Computed properties of Ni6HgSn (R-3m)

The starting structure is that of Cu3Sn (Fm-3m), with Cu replaced by Ni and half of the Sn replaced by Hg in one ordered arrangement.

The geometry is from PBEsol (VASP, 450 eV cutoff) under symmetry constraints. Values from the machine-learned potential SevenNet-l3i5 follow a separate relaxation.

Computing times, on virtual CPUs of a shared server
Method | k-points | One run
PBEsol (VASP) | 10×10×10 | 3.5 min on 4 CPUs
SevenNet-l3i5 | n/a | under 1 s on 1 CPU
One run is the wall time to compute the 8-atom cell from scratch, at fixed geometry with those k-points, plus any analysis of its bands, orbitals and charges, which differs between methods.

A machine-learned potential finds that this structure, once disturbed, distorts and gains at least 36 meV per atom. The density of states is a broadened average over interpolated bands, and can be 20% or more from the value at the Fermi level itself. The orbitals' densities at the program's own Fermi level add up to more than the PBEsol density of states. Two such values in three are over 10% too low, and some by half. The properties listed below are for a state with no moment on Ni.

Formation energy (eV/atom): PBEsol gives 0.000, SevenNet-l3i5 gives 0.043
Volume per atom (Å³): PBEsol gives 12.56, SevenNet-l3i5 gives 13.02
Density of states at E_F (states/eV per atom): PBEsol gives 0.83

It has no band gap in PBEsol, and the states at the Fermi level are mainly Ni d.

At 0 K, SevenNet-l3i5 finds it unstable against strain.

The crystal is trigonal (R-3m). Its primitive cell in extended XYZ format, in Å:
8
Lattice="-4.1399 0 0 2.07 -3.5853 0 2.07 1.1951 6.7695" pbc="T T T"
Ni 0 -2.39 1.666
Ni 0 0 2.577
Ni -2.07 -1.195 0.89
Ni 0 0 5.104
Ni 2.07 -1.195 5.879
Ni 0 -2.39 4.192
Sn 2.07 -1.195 3.385
Hg 0 0 0